Relaxed structures from a DFT study of P on Zr's site in PbZrO3 (Pbam)

They can include metastable forms and reference structures, such as a clean host or a free molecule. Learned potentials proposed many of the starting structures, and made any amorphous part.

A periodic cell (O48PPb16Zr15, charge +1), relaxed in r2SCAN:
80
Lattice="-5.9157 0 8.2202 5.9157 0 8.2202 0 11.8259 0" pbc="T T T"
O 0.576 3.503 1.801
O -0.012 5.907 1.842
O -0.25 9.072 1.91
O 0.174 0.236 2.254
Pb -1.707 4.407 3.886
Pb 1.272 1.495 4.094
O -1.226 1.893 4.127
Pb 1.729 7.552 4.138
O -1.564 7.712 4.103
O 1.265 10.036 4.105
Pb -1.171 10.14 4.212
O 1.589 3.864 4.345
O -2.88 5.84 5.84
O 0.167 0.177 5.877
O 2.916 5.895 6.109
Zr -4.347 10.427 6.123
O -2.812 11.74 6.079
O 3.106 11.725 6.084
Zr -1.492 1.492 6.172
Zr 4.435 1.498 6.216
Zr 1.399 4.435 6.215
O 0.083 6.027 6.184
Zr -1.447 7.325 6.187
O -3.208 8.672 6.237
O 2.683 8.692 6.201
Zr 1.545 10.42 6.177
O -0.292 9.114 6.273
O 3.011 2.933 6.543
O -2.89 2.989 6.617
O -0.021 2.975 6.718
Pb 1.771 7.326 7.986
Pb 4.725 10.127 8.109
O -1.136 0.963 8.228
Pb 1.258 1.552 8.184
Pb -1.653 4.309 8.214
Pb 4.115 4.256 8.201
O -4.408 4.929 8.246
O -1.853 7.202 8.232
O 4.191 7.342 8.163
Pb -4.252 7.688 8.154
Pb -1.254 10.33 8.153
O -4.661 10.392 8.196
O 1.162 10.574 8.221
O 4.761 1.429 8.31
Pb -4.604 1.785 8.337
O 1.762 4.684 8.33
P -4.785 4.908 9.753
O -2.571 2.957 9.925
O 0.312 2.722 10.124
O 2.786 8.735 10.107
O -0.176 8.954 10.125
O 3.293 3.142 10.174
Zr 4.383 7.449 10.225
Zr -1.414 7.458 10.235
O -3.245 8.631 10.181
Zr -1.463 1.331 10.256
Zr 4.33 1.353 10.322
Zr 1.37 4.495 10.313
O -0.179 5.81 10.341
Zr 1.518 10.313 10.277
Zr -4.409 10.385 10.279
O -2.869 11.699 10.421
O 2.939 11.816 10.402
O -3.55 5.505 10.454
O 2.97 5.915 10.607
O 0.063 11.773 10.736
Pb -2.148 4.207 11.949
Pb 1.146 1.55 12.249
O 1.706 4.064 12.339
O -1.816 7.475 12.258
O 1.38 9.977 12.335
O -1.346 1.798 12.357
Pb 1.786 7.471 12.45
Pb -1.179 10.384 12.455
O 0.036 11.822 14.075
O 0.119 6 14.151
Zr 1.445 4.461 14.306
Zr -1.43 7.268 14.298
O -0.261 9.013 14.455
O 0.176 2.873 14.62

A periodic cell (O48PPb16Zr15, charge -1), relaxed in r2SCAN:
80
Lattice="-5.9157 0 8.2202 5.9157 0 8.2202 0 11.8259 0" pbc="T T T"
O 0.071 3.149 1.594
P 0.955 4.481 1.638
O -0.091 8.915 1.831
O -0.092 5.667 1.923
O 0.166 0.236 2.296
Pb 1.235 1.443 4.106
O -1.259 1.883 4.133
Pb -1.704 4.381 4.051
O -1.527 7.693 4.101
O 1.315 10.045 4.097
Pb 1.803 7.48 4.215
Pb -1.145 10.146 4.25
O 1.159 3.848 4.371
O 0.175 0.172 5.828
O 2.927 5.889 5.814
O -2.891 5.841 5.957
O 3.116 11.696 6.033
O -2.866 11.751 6.015
Zr 4.382 1.513 6.143
O 0.1 6.044 6.144
Zr -1.505 1.432 6.196
Zr 1.411 4.454 6.226
Zr -1.429 7.352 6.207
O -0.256 9.129 6.223
Zr -4.364 10.333 6.167
Zr 1.57 10.386 6.194
O -3.15 8.703 6.277
O 2.692 8.666 6.303
O 2.942 2.925 6.505
O -2.867 2.994 6.545
O -0.048 2.998 6.788
O -1.125 0.918 8.204
O 4.689 1.17 8.224
Pb 1.22 1.536 8.242
Pb -4.635 1.564 8.229
Pb -1.629 4.222 8.159
Pb 4.104 4.33 8.181
O 4.122 7.092 8.188
O -1.589 7.352 8.239
Pb 1.722 7.392 8.167
Pb 4.724 10.302 8.159
O -4.736 10.646 8.203
O 1.269 10.55 8.223
O -4.551 4.714 8.328
O 1.766 4.86 8.322
Pb -1.275 10.204 8.28
Pb -4.059 7.436 8.497
O -2.718 2.789 9.659
O 0.15 2.892 9.949
O -3.005 8.968 9.964
O 3.15 3.101 10.09
O 2.857 8.707 10.093
Zr 4.449 7.375 10.242
O -0.153 9.127 10.15
Zr -1.45 1.361 10.266
Zr 4.374 1.436 10.273
Zr 1.405 4.462 10.338
Zr -1.325 7.44 10.33
Zr 1.596 10.342 10.291
Zr -4.377 10.401 10.277
O -3.068 6.396 10.417
O -2.856 11.75 10.445
O 3.052 11.803 10.441
O 0.066 5.989 10.49
O 0.203 0.077 10.628
O 3.002 5.902 10.689
Pb -2.741 4.334 11.511
O -1.317 1.772 12.31
O 1.387 9.985 12.339
Pb 1.164 1.442 12.389
O 1.671 4.083 12.38
Pb 1.815 7.393 12.43
O -1.657 7.826 12.352
Pb -1.161 10.328 12.394
O 0.087 0.05 14.035
O 0.114 6.012 14.191
Zr 1.394 4.444 14.363
Zr -1.42 7.303 14.351
O 0.123 2.859 14.617
O -0.267 9.062 14.554

A periodic cell (O48PPb16Zr15, atomic moments summing to 0.5 μB), relaxed in r2SCAN:
80
Lattice="-5.9157 0 8.2202 5.9157 0 8.2202 0 11.8259 0" pbc="T T T"
O 0.013 5.944 1.845
O 0.575 3.531 1.867
O -0.257 9.081 2.018
O 0.189 0.238 2.199
Pb -1.704 4.379 3.854
Pb 1.314 1.561 4.073
O -1.148 1.905 4.104
Pb 1.698 7.61 4.071
O -1.624 7.694 4.112
O 1.331 10.079 4.099
Pb -1.182 10.118 4.155
O 1.624 3.933 4.353
O 0.199 0.21 5.889
O -2.836 5.808 5.94
Zr -1.508 1.468 6.13
Zr -4.351 10.428 6.125
Zr 4.435 1.502 6.188
Zr 1.398 4.44 6.236
O 0.133 6.077 6.234
Zr -1.448 7.331 6.204
O -3.235 8.635 6.239
O 2.668 8.685 6.205
O -0.305 9.127 6.21
Zr 1.525 10.436 6.185
O 3.153 11.669 6.2
O 2.958 5.888 6.284
O -2.715 11.613 6.295
O 2.994 2.928 6.546
O -2.915 2.946 6.627
O -0.051 2.991 6.648
Pb 1.756 7.317 7.943
Pb 4.652 10.064 8.112
Pb -1.335 10.413 8.127
O -1.108 0.992 8.226
Pb 1.234 1.546 8.155
Pb 4.101 4.204 8.213
Pb -1.656 4.289 8.186
O -4.451 4.886 8.246
O -1.822 7.253 8.249
O 4.307 7.519 8.152
Pb -4.24 7.68 8.163
O -4.696 10.265 8.188
O 1.12 10.525 8.217
O 4.756 1.54 8.319
O 1.714 4.589 8.336
Pb -4.597 1.829 8.372
P -4.779 4.921 9.763
O -2.588 2.93 9.884
O 0.258 2.759 10.092
O 2.784 8.729 10.111
O 3.266 3.11 10.212
Zr 4.365 7.432 10.223
O -3.266 8.61 10.21
O 2.999 11.724 10.201
Zr -1.428 1.336 10.291
Zr 4.32 1.32 10.311
Zr 1.354 4.494 10.313
Zr -1.409 7.457 10.252
O -0.163 8.937 10.273
Zr 1.503 10.311 10.256
Zr -4.419 10.413 10.257
O -2.827 11.653 10.256
O -3.517 5.507 10.42
O -0.18 5.814 10.351
O 2.993 5.895 10.498
O 0.086 11.769 10.769
Pb -2.136 4.18 11.925
Pb 1.276 1.565 12.343
O 1.772 4.105 12.344
O -1.872 7.405 12.266
O 1.532 10.003 12.337
O -1.791 1.693 12.355
Pb 1.772 7.547 12.427
Pb -1.213 10.432 12.467
O 0.073 0.026 14.075
O 0.131 6.017 14.152
Zr 1.456 4.489 14.312
Zr -1.425 7.275 14.281
O -0.268 9.038 14.329
O 0.153 2.91 14.59

A periodic cell (O48PPb16Zr15, charge -1), relaxed in r2SCAN:
80
Lattice="-5.9157 0 8.2202 5.9157 0 8.2202 0 11.8259 0" pbc="T T T"
O -0.121 8.956 1.746
O 0.239 6.147 1.8
O 0.178 2.438 1.888
Zr -1.433 7.435 2.026
Zr 1.491 10.378 2.083
O -0.185 11.614 2.41
Pb 1.215 1.776 3.793
O -1.4 1.825 4.14
Pb -1.778 4.475 4.098
O -1.525 7.643 4.084
O 1.314 9.966 4.115
Pb -1.194 10.418 4.178
O 1.768 3.948 4.339
Pb 1.768 7.504 4.278
O -2.869 5.85 5.811
O -0.053 11.779 5.88
O -2.938 0.001 5.989
O 2.946 5.936 5.973
O 3.063 11.757 6.024
O 0.07 5.964 6.077
Zr -4.38 10.427 6.148
Zr 1.541 10.437 6.145
Zr -1.509 1.491 6.174
Zr 4.399 1.503 6.178
Zr 1.461 4.447 6.235
Zr -1.394 7.368 6.171
O -3.158 8.732 6.204
O 2.712 8.708 6.267
O -0.158 8.988 6.391
O 0.086 2.903 6.575
O -2.837 3.074 6.555
O 3.075 2.988 6.657
Pb 1.756 7.416 8.105
Pb -1.175 10.288 8.141
O 4.703 1.02 8.211
O -1.178 1.056 8.238
Pb 1.28 1.576 8.218
Pb -1.677 4.362 8.228
O -1.785 7.186 8.197
O 4.136 7.172 8.192
Pb -4.227 7.662 8.211
Pb 4.696 10.31 8.23
O -4.723 10.627 8.192
O 1.214 10.623 8.226
Pb -4.67 1.613 8.301
Pb 4.161 4.35 8.305
O 1.794 4.816 8.314
O -4.201 4.995 8.3
P -4.495 5.049 9.933
O 3.13 3.042 10.02
O -2.509 3.103 10.015
O -0.176 8.955 10.025
O 0.297 2.757 10.08
O 2.812 8.72 10.116
O -3.117 8.806 10.059
Zr -1.444 7.425 10.241
Zr -1.509 1.383 10.256
Zr 4.346 1.401 10.27
Zr 1.416 4.474 10.315
Zr 1.51 10.303 10.285
O -3.099 0.117 10.397
O -0.082 5.863 10.366
O -3.196 5.957 10.38
O 2.849 11.8 10.52
O 3.101 5.809 10.612
O -0.009 11.78 10.704
Pb -1.977 4.29 12.003
Pb 1.215 1.437 12.22
O -1.385 1.876 12.344
O -1.71 7.63 12.294
O 1.278 9.94 12.333
O 1.689 4.097 12.375
Pb 1.846 7.473 12.443
Pb -1.184 10.329 12.471
O 0.035 0.043 13.955
O 0.139 6.034 14.25
Zr 1.433 4.46 14.389
Zr -1.413 7.323 14.359
O -0.265 9.073 14.518
O 0.114 2.926 14.742

A periodic cell (O96PPb32Zr31, charge +1), relaxed in r2SCAN:
160
Lattice="0 11.8259 -8.2202 0 -11.8259 -8.2202 -11.8314 0 -8.2202" pbc="T T T"
O -11.668 0.281 -22.443
O -10.558 -1.733 -20.566
Pb -10.583 1.542 -20.588
O -10.144 3.847 -20.285
O -5.834 0.05 -18.839
O -11.802 -5.894 -18.725
O -11.706 0.122 -18.726
O -8.727 -0.091 -18.572
O -11.781 5.966 -18.577
Zr -10.273 -1.398 -18.522
Zr -7.418 1.498 -18.499
O -9.083 -3.099 -18.357
Zr -10.405 4.445 -18.428
O -11.611 -8.979 -18.261
O -6.118 -2.781 -18.277
O -5.771 2.865 -18.194
O -11.747 2.909 -18.008
O -8.766 2.946 -17.983
Pb -10.124 -4.159 -16.495
Pb -7.135 -1.429 -16.531
Pb -4.694 1.514 -16.462
Pb -10.057 7.378 -16.529
Pb -7.545 -7.491 -16.376
O -10.34 -6.906 -16.402
O -7.776 -4.71 -16.427
O -10.592 -1.344 -16.436
O -4.76 -1.117 -16.423
O -7.028 1.079 -16.403
Pb -10.596 1.573 -16.441
Pb -7.677 4.374 -16.448
O -7.654 7.211 -16.432
Pb -10.56 -10.133 -16.317
O -10.033 4.828 -16.332
P -10.691 -6.938 -14.878
O -8.449 -8.836 -14.722
O -3.121 -3.051 -14.682
O -11.227 -8.351 -14.601
O -6.057 -2.871 -14.6
O -0.239 -2.74 -14.576
O -11.627 2.824 -14.615
O -5.664 2.78 -14.57
O -8.66 3.081 -14.61
O -9.111 -3.189 -14.524
O -2.64 3.174 -14.493
O -9.097 8.7 -14.499
Zr -4.514 -7.353 -14.391
O -6.091 -6.025 -14.387
Zr -7.303 -4.361 -14.427
Zr -10.289 -1.462 -14.355
Zr -4.396 -1.495 -14.373
Zr -7.441 1.462 -14.359
Zr -4.476 4.459 -14.378
Zr -7.325 7.4 -14.382
Zr -10.278 10.374 -14.402
Zr -1.59 1.389 -14.341
Zr -10.412 4.465 -14.346
O -9.442 -6.32 -14.204
O -8.835 -0.033 -14.201
O -2.983 0.022 -14.237
O -11.817 5.949 -14.159
O -5.91 5.902 -14.196
O -8.76 11.72 -14.237
O -2.982 -5.88 -14.023
O -11.8 -0.018 -14.015
O -8.829 5.897 -13.952
O -2.952 5.929 -14.007
O -5.907 -0.014 -13.927
Pb -8.002 -7.58 -12.683
Pb -1.818 -7.397 -12.361
O -7.662 -4.347 -12.397
Pb -4.77 1.466 -12.377
Pb -1.762 4.402 -12.418
Pb -7.636 4.526 -12.387
Pb -9.995 7.469 -12.365
Pb -4.694 -10.365 -12.341
O -7.262 -9.989 -12.32
O -4.331 -7.713 -12.34
O -1.682 -4.004 -12.334
O -10.536 -1.881 -12.317
O -4.5 -1.837 -12.329
Pb -10.654 1.483 -12.335
O -7.232 1.852 -12.291
O -1.193 1.884 -12.327
O -10.161 4.03 -12.305
O -4.269 4.109 -12.315
Pb -4.143 7.34 -12.273
O -7.509 7.731 -12.303
O -4.514 9.965 -12.302
Pb -7.035 10.295 -12.291
Pb -4.115 -4.401 -12.241
Pb -10.079 -4.331 -12.238
Pb -1.163 -1.631 -12.239
Pb -7.081 -1.406 -12.206
O -2.926 -5.922 -10.673
O -5.871 0.021 -10.688
O -11.802 0.009 -10.616
O -8.81 5.85 -10.621
O -2.951 5.927 -10.604
O -8.789 -0.052 -10.468
O -8.864 -5.942 -10.393
O -2.862 -0.065 -10.401
O -5.852 5.972 -10.422
Zr -1.486 -10.334 -10.254
Zr -4.5 -7.387 -10.299
O -5.784 -5.805 -10.321
Zr -7.342 -4.518 -10.323
Zr -1.409 -4.481 -10.274
Zr -4.354 -1.454 -10.28
Zr -10.282 -1.435 -10.256
Zr -1.491 1.472 -10.257
Zr -4.468 4.45 -10.268
Zr -10.38 4.464 -10.334
Zr -7.333 7.371 -10.252
Zr -1.412 7.359 -10.288
Zr -4.342 10.378 -10.267
O -9.112 -3.144 -10.198
O -6.161 -2.785 -10.162
O -0.269 -2.74 -10.167
Zr -7.444 1.499 -10.241
O -2.782 -8.73 -10.11
O -3.217 -3.161 -10.091
O -2.795 3.06 -10.018
O -3.126 8.739 -9.996
O -0.202 9.025 -10.017
O -5.798 2.889 -9.921
O -8.764 3.023 -9.823
Pb -1.753 -7.506 -8.257
O -1.791 -4.739 -8.258
Pb -4.202 -4.426 -8.292
Pb -7.114 -1.593 -8.257
O -1.185 -10.362 -8.151
O -4.11 -7.091 -8.211
Pb -1.205 -1.479 -8.22
O -10.584 -1.189 -8.228
O -4.732 -1.218 -8.219
O -7.015 0.99 -8.237
O -1.229 1.089 -8.185
Pb -4.626 1.55 -8.237
Pb -1.716 4.357 -8.231
O -4.127 4.769 -8.215
O -1.738 7.085 -8.208
Pb -4.137 7.429 -8.241
Pb -1.189 10.245 -8.242
O -5.632 2.769 -6.461
O -3.109 -3.1 -6.416
O -0.194 -2.824 -6.37
O -2.749 3.096 -6.372
O -0.013 -5.945 -6.336
O -6.099 -2.793 -6.322
Zr -1.493 -4.381 -6.192
Zr -7.358 1.349 -6.195
Zr -1.524 1.466 -6.151
Zr -1.433 7.383 -6.171
Zr -4.351 -1.48 -6.147
O -2.92 -0.021 -5.979
O -5.79 0.006 -5.71
O -1.563 -4.116 -4.121
Pb -1.156 -1.477 -4.078
O -1.278 1.828 -4.092
O -2.895 -0.001 -2.133

A periodic cell (O96PPb32Zr31, charge -1), relaxed in r2SCAN:
160
Lattice="0 11.8259 -8.2202 0 -11.8259 -8.2202 -11.8314 0 -8.2202" pbc="T T T"
O -11.707 0.18 -22.343
O -10.526 -1.766 -20.559
Pb -10.643 1.452 -20.55
O -10.691 3.904 -20.305
O -5.82 0.09 -18.852
O -11.697 0.16 -18.843
O -11.812 -5.895 -18.734
O -8.772 -0.075 -18.624
Zr -7.472 1.52 -18.563
Zr -10.407 -7.368 -18.523
Zr -10.271 -1.453 -18.485
O -6.15 -2.732 -18.382
Zr -10.421 4.453 -18.42
O -9.061 -3.072 -18.327
O -5.832 2.895 -18.225
O -8.836 2.98 -18.113
O -11.813 2.934 -17.932
Pb -10.409 -10.22 -16.455
O -4.66 -1.173 -16.456
O -10.691 -1.144 -16.457
O -1.298 1.174 -16.453
Pb -10.596 1.55 -16.451
Pb -4.776 1.54 -16.476
Pb -10.095 7.413 -16.475
O -10.547 -7.113 -16.359
O -7.511 -4.567 -16.445
Pb -7.203 -1.521 -16.439
O -7.121 1.161 -16.447
Pb -7.661 4.352 -16.448
O -7.683 7.099 -16.441
O -10.019 4.834 -16.335
Pb -10.013 -4.335 -16.192
O -8.661 -9.083 -15.054
O -11.731 -8.733 -14.85
P -10.906 -7.363 -14.827
O -8.851 -2.777 -14.822
O -11.795 -3.048 -14.662
O -5.721 2.844 -14.655
O -3.147 -3.084 -14.597
O -0.23 -2.76 -14.59
O -11.641 2.817 -14.614
O -2.745 3.135 -14.56
O -8.638 3.156 -14.58
O -9.116 8.676 -14.565
O -6.091 -2.68 -14.522
Zr -4.525 -7.366 -14.4
Zr -7.261 -4.371 -14.386
Zr -4.351 -1.453 -14.407
Zr -10.29 -1.423 -14.381
Zr -7.445 1.481 -14.385
Zr -1.53 1.463 -14.422
Zr -4.472 4.462 -14.378
Zr -7.342 7.391 -14.393
Zr -10.293 10.366 -14.401
O -5.879 -5.843 -14.271
Zr -10.416 4.468 -14.347
O -8.746 11.673 -14.318
O -9.059 -5.339 -14.222
O -2.929 0.049 -14.191
O -8.924 0.104 -14.245
O -5.977 5.871 -14.19
O -11.814 5.953 -14.205
O -2.94 -5.915 -14.013
O -5.854 0.086 -14.047
O -2.991 5.939 -14.04
O -8.869 5.917 -13.928
Pb -8.708 -7.466 -13.218
O -7.269 -10.053 -12.377
O -4.317 -7.734 -12.365
Pb -1.834 -7.385 -12.352
Pb -4.711 1.44 -12.441
Pb -1.6 4.412 -12.412
Pb -7.629 4.503 -12.42
Pb -4.685 -10.443 -12.305
Pb -10.092 -4.36 -12.272
Pb -4.114 -4.411 -12.298
O -7.588 -3.992 -12.329
O -1.643 -4.024 -12.334
O -10.398 -1.873 -12.348
O -4.547 -1.785 -12.334
Pb -7.041 -1.561 -12.338
Pb -1.161 -1.563 -12.264
Pb -10.699 1.51 -12.34
O -7.209 1.868 -12.314
O -1.237 1.908 -12.327
O -10.196 4.059 -12.294
O -4.389 4.085 -12.322
Pb -10.009 7.452 -12.341
O -7.557 7.761 -12.327
O -4.575 9.998 -12.341
Pb -4.143 7.317 -12.245
Pb -7.06 10.261 -12.219
O -2.923 -5.944 -10.674
O -8.932 -5.89 -10.594
O -5.772 0.123 -10.636
O -2.949 5.902 -10.632
O -8.818 5.839 -10.527
O -5.828 6.01 -10.479
O -5.805 -5.773 -10.389
O -2.803 -0.118 -10.39
O -8.849 -0.005 -10.385
Zr -1.522 -10.34 -10.266
Zr -4.556 -7.38 -10.337
Zr -7.375 -4.494 -10.316
Zr -1.399 -4.458 -10.29
Zr -10.285 -1.462 -10.287
Zr -4.365 -1.458 -10.282
Zr -7.409 1.436 -10.295
Zr -1.503 1.485 -10.258
Zr -4.463 4.456 -10.298
Zr -1.42 7.378 -10.29
Zr -4.366 10.357 -10.274
O -0.021 5.927 -10.245
Zr -7.348 7.375 -10.248
O -2.861 -8.791 -10.124
O -3.206 -3.169 -10.098
O -6.164 -2.753 -10.143
O -0.282 -2.709 -10.148
O -11.654 2.808 -10.1
O -3.173 8.688 -10.127
O -0.207 9.031 -10.072
O -9.079 -3.094 -10.041
O -2.855 3.03 -10.002
O -8.78 2.983 -9.849
O -5.899 2.994 -9.824
Pb -1.817 -7.438 -8.323
O -4.188 -7.052 -8.254
O -1.782 -4.788 -8.269
Pb -4.189 -4.423 -8.296
O -7.003 0.936 -8.271
Pb -7.469 4.192 -8.298
Pb -7.147 -1.567 -8.249
Pb -1.222 -1.479 -8.218
O -10.641 -1.201 -8.236
O -4.699 -1.239 -8.227
O -1.217 1.026 -8.201
Pb -4.691 1.492 -8.228
Pb -1.717 4.386 -8.248
O -4.147 4.862 -8.224
O -1.794 7.111 -8.214
Pb -4.179 7.389 -8.226
Pb -1.184 10.301 -8.235
O -5.806 2.9 -6.598
O -3.008 -3.071 -6.421
O -6.077 -2.836 -6.356
O -2.817 3.062 -6.44
O -0.158 -6.234 -6.254
Zr -1.463 -4.433 -6.194
Zr -4.353 -1.507 -6.16
Zr -7.367 1.337 -6.176
Zr -1.553 1.465 -6.174
Zr -1.438 7.391 -6.174
O -2.914 -0.043 -5.955
O -0.041 -0.052 -5.775
O -5.733 0.06 -5.849
O -1.501 -4.213 -4.143
O -1.322 1.821 -4.131
Pb -1.227 -1.391 -4.049
O 0 -0.023 -2.477
O -2.874 -0.071 -2.339

A periodic cell (O96PPb32Zr31, atomic moments summing to 0.5 μB), relaxed in r2SCAN:
160
Lattice="0 11.8259 -8.2202 0 -11.8259 -8.2202 -11.8314 0 -8.2202" pbc="T T T"
O -11.697 0.25 -22.447
O -10.543 -1.732 -20.565
Pb -10.601 1.563 -20.606
O -10.151 3.87 -20.301
O -5.832 0.065 -18.863
O -11.813 -5.886 -18.753
O -11.703 0.132 -18.728
Zr -10.401 -7.349 -18.555
O -11.778 5.982 -18.597
Zr -10.293 -1.398 -18.527
O -8.714 -0.131 -18.518
Zr -7.435 1.485 -18.52
O -8.841 5.836 -18.519
O -9.12 -3.119 -18.366
Zr -10.432 4.447 -18.442
O -6.157 -2.761 -18.317
O -5.821 2.878 -18.216
O -11.774 2.907 -18.042
O -8.804 2.916 -17.994
Pb -10.147 -4.158 -16.497
Pb -7.186 -1.42 -16.542
Pb -4.713 1.512 -16.472
Pb -10.605 1.585 -16.458
Pb -7.719 4.377 -16.493
Pb -10.061 7.375 -16.539
O -10.621 10.557 -16.451
Pb -7.554 -7.495 -16.411
O -10.431 -6.934 -16.407
O -7.775 -4.673 -16.428
O -10.617 -1.375 -16.439
O -4.803 -1.125 -16.433
O -7.037 1.075 -16.41
O -7.633 7.284 -16.439
Pb -10.55 -10.107 -16.345
O -10.104 4.762 -16.336
P -10.727 -6.951 -14.873
O -8.463 -8.847 -14.75
O -3.131 -3.045 -14.706
O -11.249 -8.364 -14.569
O -6.069 -2.88 -14.553
O -11.644 2.817 -14.582
O -8.675 3.077 -14.609
O -9.139 -3.198 -14.509
O -0.261 -2.748 -14.52
O -5.671 2.757 -14.541
O -2.653 3.168 -14.499
O -9.123 8.695 -14.486
Zr -4.534 -7.358 -14.395
O -6.116 -6.036 -14.389
Zr -7.32 -4.367 -14.431
Zr -4.417 -1.5 -14.383
Zr -10.316 -1.449 -14.363
Zr -1.603 1.377 -14.36
Zr -7.459 1.462 -14.367
Zr -4.498 4.456 -14.384
Zr -7.342 7.389 -14.387
Zr -10.3 10.379 -14.406
O -3.016 0.033 -14.282
Zr -10.434 4.466 -14.35
O -8.779 11.715 -14.279
O -9.462 -6.327 -14.242
O -8.843 -0.042 -14.248
O -5.927 5.898 -14.22
O -3.006 -5.879 -14.06
O -11.818 -0.021 -14.022
O -8.845 5.892 -13.999
O -2.971 5.917 -14.037
O -5.931 -0.027 -13.918
Pb -8.011 -7.588 -12.714
Pb -1.78 4.387 -12.456
Pb -4.684 -10.391 -12.357
Pb -1.847 -7.42 -12.359
O -7.715 -4.395 -12.401
Pb -4.775 1.472 -12.397
Pb -7.673 4.492 -12.409
Pb -10.027 7.505 -12.399
O -7.345 -10.011 -12.332
O -4.323 -7.702 -12.347
Pb -10.117 -4.292 -12.295
O -1.732 -4.012 -12.337
O -10.513 -1.866 -12.323
O -4.444 -1.831 -12.339
Pb -1.188 -1.639 -12.267
Pb -10.683 1.511 -12.327
O -7.299 1.836 -12.295
O -1.233 1.868 -12.337
O -10.133 4.04 -12.306
O -4.277 4.113 -12.318
Pb -4.148 7.357 -12.261
O -7.55 7.706 -12.306
O -4.507 9.971 -12.308
Pb -7.055 10.267 -12.307
Pb -4.143 -4.396 -12.235
Pb -7.124 -1.392 -12.222
O -5.883 0.016 -10.704
O -2.939 -5.932 -10.642
O -11.808 0.012 -10.608
O -8.799 5.811 -10.566
O -2.952 5.908 -10.583
O -8.793 -0.079 -10.437
O -2.866 -0.083 -10.373
O -5.847 5.991 -10.405
Zr -1.507 -10.353 -10.255
Zr -4.526 -7.397 -10.305
O -5.795 -5.8 -10.327
Zr -7.362 -4.519 -10.338
Zr -1.424 -4.48 -10.281
Zr -4.376 -1.455 -10.289
Zr -10.302 -1.441 -10.259
Zr -1.509 1.464 -10.266
Zr -4.485 4.449 -10.279
Zr -7.354 7.365 -10.257
Zr -1.427 7.352 -10.287
Zr -4.372 10.371 -10.266
O -9.144 -3.17 -10.208
O -6.179 -2.786 -10.21
O -0.294 -2.731 -10.194
Zr -7.457 1.486 -10.245
O -2.813 -8.75 -10.127
O -3.24 -3.169 -10.086
O -11.623 2.837 -10.095
O -0.244 9.041 -10.092
O -2.832 3.034 -10.009
O -3.168 8.719 -10.01
O -5.83 2.896 -9.945
O -8.8 2.991 -9.8
Pb -1.783 -7.527 -8.274
O -1.77 -4.715 -8.265
Pb -4.221 -4.437 -8.306
Pb -7.141 -1.622 -8.267
O -1.199 -10.336 -8.166
O -4.155 -7.143 -8.217
Pb -1.229 -1.49 -8.225
O -4.759 -1.24 -8.226
O -7.011 0.984 -8.243
O -1.231 1.095 -8.194
Pb -4.638 1.544 -8.233
Pb -1.748 4.345 -8.239
O -4.16 4.746 -8.219
O -1.729 7.111 -8.212
Pb -4.157 7.41 -8.242
Pb -1.223 10.201 -8.228
O -3.137 -3.107 -6.436
O -5.644 2.758 -6.437
O -2.768 3.089 -6.388
O -0.044 -5.959 -6.307
O -6.131 -2.783 -6.282
O -0.206 -2.838 -6.334
Zr -1.52 -4.384 -6.204
Zr -4.377 -1.489 -6.158
Zr -7.371 1.34 -6.202
Zr -1.538 1.454 -6.16
Zr -1.456 7.374 -6.168
O -2.951 -0.021 -6.021
O -0.006 5.945 -5.934
O -5.803 0.005 -5.706
O -1.636 -4.127 -4.122
Pb -1.179 -1.497 -4.063
O -1.33 1.806 -4.098
O -2.897 -0.034 -2.122

A periodic cell (O48PPb16Zr15, charge +1), relaxed in r2SCAN:
80
Lattice="-5.9157 0 8.2202 5.9157 0 8.2202 0 11.8259 0" pbc="T T T"
O 0.536 3.561 1.935
O -0.177 9.006 1.87
O 0.149 0.162 2.339
O -0.009 5.913 2.443
P 1.093 4.836 2.583
Pb -1.838 4.335 4.025
Pb 1.197 1.442 4.1
O -1.228 1.827 4.066
O 1.295 4.427 4.07
O -1.667 7.788 4.143
O 1.372 10.008 4.128
Pb 1.761 7.586 4.284
Pb -1.151 10.253 4.252
O 0.166 0.084 5.732
O -2.905 5.877 5.732
O 2.914 5.938 6.036
O 3.097 11.77 6.047
Zr -1.474 1.485 6.14
O -2.706 11.616 6.087
Zr 1.425 4.482 6.214
O 0.054 6.018 6.207
Zr -1.462 7.342 6.203
Zr -4.323 10.383 6.194
Zr 1.583 10.43 6.21
O -2.838 2.927 6.28
O 3.082 3.055 6.28
O 2.721 8.706 6.343
O -0.286 9.102 6.306
O 0.163 2.849 6.41
O -3.257 8.602 6.401
O -4.092 4.566 8.016
Pb 1.816 7.374 8.136
O -1.101 1.039 8.198
Pb 1.282 1.578 8.17
Pb 4.192 4.261 8.229
O 1.756 4.621 8.24
O 4.26 7.137 8.236
Pb 4.796 10.191 8.202
Pb -1.248 10.35 8.156
O -4.659 10.501 8.232
O 1.145 10.651 8.226
O 4.768 1.565 8.285
Pb -1.836 4.434 8.293
O -1.866 7.005 8.269
Pb -4.235 7.366 8.302
Pb -4.485 2.189 8.374
O 2.853 8.774 9.989
O 0.355 2.667 10.089
O -2.522 2.997 10.105
O 3.266 3.142 10.135
O -3.175 8.623 10.115
O -0.082 8.842 10.071
Zr -1.424 1.331 10.264
Zr 4.335 1.361 10.281
Zr 1.386 4.458 10.263
Zr -1.415 7.442 10.279
Zr 4.401 7.443 10.312
Zr 1.529 10.314 10.296
Zr -4.355 10.366 10.276
O 2.95 11.817 10.338
O -3.504 5.539 10.434
O -0.305 5.651 10.408
O -2.86 11.727 10.461
O 2.892 5.946 10.556
O 0.044 11.71 10.73
Pb -1.812 4.222 12.002
Pb 1.203 1.536 12.319
O -1.215 1.815 12.336
O 1.645 4.033 12.256
O -1.76 7.542 12.299
O 1.459 9.965 12.352
Pb 1.762 7.465 12.492
Pb -1.15 10.412 12.511
O 0.051 11.806 14.071
O 0.093 6.016 14.152
Zr 1.42 4.489 14.291
Zr -1.446 1.521 14.424
Zr -1.423 7.302 14.373
O 0.182 2.868 14.505
O -0.252 9.027 14.532
